Relaxed structures: GaN

The amount of Zn in GaN was varied, by putting it in place of one Ga atom in cells of 36, 16 and 8 atoms. In each cell the atoms and the lattice relaxed.

Zn substituting for Ga in GaN (P63mc), 5.56% Zn, spin-polarized, relaxed in PBE (VASP):
{"group": "R3m", "cell": {"a": 9.656, "c": 15.78}, "sites": [["Ga", "3a", 0, 0, 0.6104], ["Ga", "3a", 0, 0, 0.9443], ["Ga", "9b", 0.1105, 0.5552, 0.778], ["Ga", "9b", 0.1106, 0.2211, 0.4446], ["Ga", "9b", 0.1111, 0.5555, 0.444], ["Ga", "18c", 0.0003, 0.3325, 0.2776], ["N", "3a", 0, 0, 0.0694], ["N", "3a", 0, 0, 0.4071], ["N", "3a", 0, 0, 0.7361], ["N", "9b", 0.1045, 0.5522, 0.9013], ["N", "9b", 0.1102, 0.5551, 0.2368], ["N", "9b", 0.1111, 0.2222, 0.9028], ["N", "18c", 0.0004, 0.3334, 0.4027], ["Zn", "3a", 0, 0, 0.2787]]}

Zn substituting for Ga in GaN (P63mc), 12.5% Zn, relaxed in PBE (VASP):
16
Lattice="-3.2175 0.0003 -5.2716 3.2175 0.0003 -5.2716 3.2175 -5.5819 0.0003" pbc="T T T"
N 3.186 -3.696 -8.58
N 1.609 -0.971 -8.594
Ga 1.609 -4.646 -7.914
Ga 0.007 -1.861 -7.913
N 1.609 -4.651 -5.932
N 4.826 -4.657 -5.872
N 0.005 -1.861 -5.936
N 3.212 -1.861 -5.936
Ga -0.007 -3.722 -5.268
Ga 3.224 -3.722 -5.268
Ga -1.609 -0.934 -5.277
Ga 1.609 -0.925 -5.273
N 3.249 -3.696 -3.309
N 1.609 -0.933 -3.285
Zn 1.609 -4.655 -2.617
Ga -0.007 -1.861 -2.641

Zn substituting for Ga in GaN (P63mc), 25% Zn, spin-polarized, relaxed in PBE (VASP):
8
Lattice="3.2128 0 0 -1.6064 2.7823 0 0 0 10.6349" pbc="T T T"
N 0 1.855 1.921
Zn 1.606 0.927 2.699
N 1.606 0.927 4.718
Ga 0 1.855 5.327
N 0 1.855 7.33
Ga 1.606 0.927 7.964
N 1.606 0.927 9.943
Ga 0 1.855 10.614
